Relaxed structures: Sc4ZrNi5

Films of Sc4ZrNi5 with (101) faces were cut to different thicknesses. Each has the bulk's composition, and bare surfaces. Indices refer to the conventional cell of the ordered crystal (P4/mmm). On the cubic axes of the simpler crystal in which Sc and Zr aren't told apart, (101) is of the type {510}. The in-plane lattice was held at the bulk's, and all atoms relaxed.

The (101) surface of Sc4ZrNi5 (P4/mmm), 6.1 Å film, relaxed in r2SCAN:
20
Lattice="16.2541 0 0 0 3.1471 0 0 0 18.5023" pbc="T T F"
Ni 1.288 1.574 6.623
Sc 9.134 0 6.917
Ni 3.899 1.574 6.917
Sc 12.404 0 7.233
Zr 15.762 0 7.669
Sc 5.628 0 8.232
Sc 2.513 0 8.322
Ni 7.935 1.574 8.325
Ni 10.573 1.574 8.425
Ni 13.943 1.574 8.711
Ni 0.509 1.574 9.791
Ni 3.88 1.574 10.077
Sc 11.939 0 10.18
Ni 6.517 1.574 10.178
Sc 8.824 0 10.27
Zr 14.944 0 10.833
Sc 2.048 0 11.269
Sc 5.318 0 11.585
Ni 10.553 1.574 11.586
Ni 13.164 1.574 11.88

The (101) surface of Sc4ZrNi5 (P4/mmm), 6.1 Å film, relaxed in PBEsol:
20
Lattice="16.185 0 0 0 3.1113 0 0 0 18.5023" pbc="T T F"
Ni 1.273 1.556 6.66
Sc 9.111 0 6.914
Ni 3.883 1.556 6.954
Sc 12.35 0 7.248
Zr 15.678 0 7.679
Sc 2.498 0 8.337
Sc 5.605 0 8.253
Ni 7.9 1.556 8.317
Ni 10.526 1.556 8.435
Ni 13.882 1.556 8.768
Ni 0.509 1.556 9.735
Ni 3.865 1.556 10.068
Sc 8.785 0 10.249
Sc 11.893 0 10.165
Ni 6.491 1.556 10.185
Zr 14.897 0 10.824
Sc 2.041 0 11.254
Ni 10.507 1.556 11.548
Sc 5.279 0 11.589
Ni 13.118 1.556 11.842

The (101) surface of Sc4ZrNi5 (P4/mmm), 9.2 Å film, relaxed in r2SCAN:
30
Lattice="16.2541 0 0 0 3.1471 0 0 0 21.5556" pbc="T T F"
Sc 9.157 0 6.717
Ni 1.28 1.574 6.715
Sc 12.378 0 7.164
Ni 4.101 1.574 7.207
Zr 15.653 0 7.541
Ni 7.818 1.574 8.094
Ni 10.656 1.574 8.277
Sc 2.501 0 8.355
Sc 5.756 0 8.612
Ni 13.798 1.574 8.76
Ni 0.391 1.574 9.393
Sc 8.837 0 9.838
Ni 3.913 1.574 9.934
Sc 11.892 0 10.207
Zr 15.053 0 10.778
Ni 6.926 1.574 10.778
Sc 1.96 0 11.349
Ni 9.938 1.574 11.622
Sc 5.015 0 11.718
Ni 13.46 1.574 12.163
Ni 0.054 1.574 12.796
Sc 8.096 0 12.944
Sc 11.35 0 13.2
Ni 3.195 1.574 13.279
Ni 6.033 1.574 13.461
Zr 14.453 0 14.015
Ni 9.751 1.574 14.349
Sc 1.473 0 14.392
Sc 4.695 0 14.839
Ni 12.571 1.574 14.84

The (101) surface of Sc4ZrNi5 (P4/mmm), 9.2 Å film, relaxed in PBEsol:
30
Lattice="16.185 0 0 0 3.1113 0 0 0 21.5556" pbc="T T F"
Sc 9.136 0 6.734
Ni 1.27 1.556 6.737
Sc 12.339 0 7.197
Ni 4.101 1.556 7.251
Zr 15.585 0 7.567
Ni 7.778 1.556 8.102
Ni 10.603 1.556 8.297
Sc 2.488 0 8.365
Sc 5.718 0 8.652
Ni 13.745 1.556 8.802
Ni 0.418 1.556 9.415
Sc 8.802 0 9.826
Ni 3.874 1.556 9.961
Sc 11.843 0 10.209
Zr 14.989 0 10.778
Ni 6.896 1.556 10.778
Sc 1.95 0 11.346
Ni 9.919 1.556 11.595
Sc 4.99 0 11.729
Ni 13.375 1.556 12.14
Ni 0.047 1.556 12.754
Sc 8.074 0 12.903
Sc 11.305 0 13.191
Ni 3.19 1.556 13.258
Ni 6.014 1.556 13.454
Zr 14.393 0 13.989
Ni 9.692 1.556 14.305
Sc 1.453 0 14.358
Sc 4.657 0 14.822
Ni 12.523 1.556 14.819

The (101) surface of Sc4ZrNi5 (P4/mmm), 12.2 Å film, relaxed in r2SCAN:
40
Lattice="16.2541 0 0 0 3.1471 0 0 0 24.6088" pbc="T T F"
Sc 9.204 0 6.638
Ni 1.5 1.574 6.704
Sc 12.444 0 7.158
Ni 4.186 1.574 7.246
Zr 15.82 0 7.449
Ni 7.802 1.574 8.009
Ni 10.619 1.574 8.214
Sc 2.599 0 8.402
Ni 13.996 1.574 8.592
Sc 5.763 0 8.707
Ni 0.424 1.574 9.418
Sc 8.876 0 9.714
Ni 3.997 1.574 10.098
Sc 11.928 0 10.193
Zr 14.986 0 10.663
Ni 6.919 1.574 10.739
Sc 1.94 0 11.306
Ni 10.171 1.574 11.525
Sc 5.092 0 11.906
Ni 13.225 1.574 12.191
Ni 0.026 1.574 12.418
Sc 8.159 0 12.703
Ni 3.08 1.574 13.084
Sc 11.311 0 13.303
Zr 14.519 0 13.946
Ni 6.332 1.574 13.869
Sc 1.323 0 14.416
Ni 9.254 1.574 14.511
Sc 4.375 0 14.895
Ni 12.827 1.574 15.191
Sc 7.488 0 15.901
Ni 15.509 1.574 16.017
Sc 10.652 0 16.207
Ni 2.632 1.574 16.395
Ni 5.449 1.574 16.6
Zr 13.685 0 17.16
Ni 9.065 1.574 17.363
Sc 0.807 0 17.451
Ni 11.751 1.574 17.904
Sc 4.047 0 17.971

The (101) surface of Sc4ZrNi5 (P4/mmm), 12.2 Å film, relaxed in PBEsol:
40
Lattice="16.185 0 0 0 3.1113 0 0 0 24.6088" pbc="T T F"
Sc 9.197 0 6.677
Ni 1.495 1.556 6.741
Sc 12.411 0 7.206
Ni 4.155 1.556 7.283
Zr 15.757 0 7.484
Ni 7.777 1.556 8.034
Ni 10.576 1.556 8.262
Sc 2.585 0 8.439
Ni 13.947 1.556 8.646
Sc 5.733 0 8.725
Ni 0.427 1.556 9.439
Sc 8.837 0 9.732
Ni 3.993 1.556 10.121
Sc 11.885 0 10.208
Zr 14.929 0 10.687
Ni 6.876 1.556 10.731
Sc 1.942 0 11.309
Ni 10.137 1.556 11.522
Sc 5.075 0 11.918
Ni 13.129 1.556 12.175
Ni 0.066 1.556 12.433
Sc 8.12 0 12.69
Ni 3.058 1.556 13.087
Sc 11.253 0 13.3
Zr 14.451 0 13.922
Ni 6.318 1.556 13.878
Sc 1.31 0 14.401
Ni 9.202 1.556 14.488
Sc 4.358 0 14.876
Ni 12.767 1.556 15.17
Sc 7.461 0 15.883
Ni 15.433 1.556 15.963
Sc 10.609 0 16.17
Ni 2.618 1.556 16.347
Ni 5.417 1.556 16.575
Zr 13.622 0 17.125
Ni 9.04 1.556 17.326
Sc 0.783 0 17.402
Sc 3.998 0 17.932
Ni 11.699 1.556 17.868
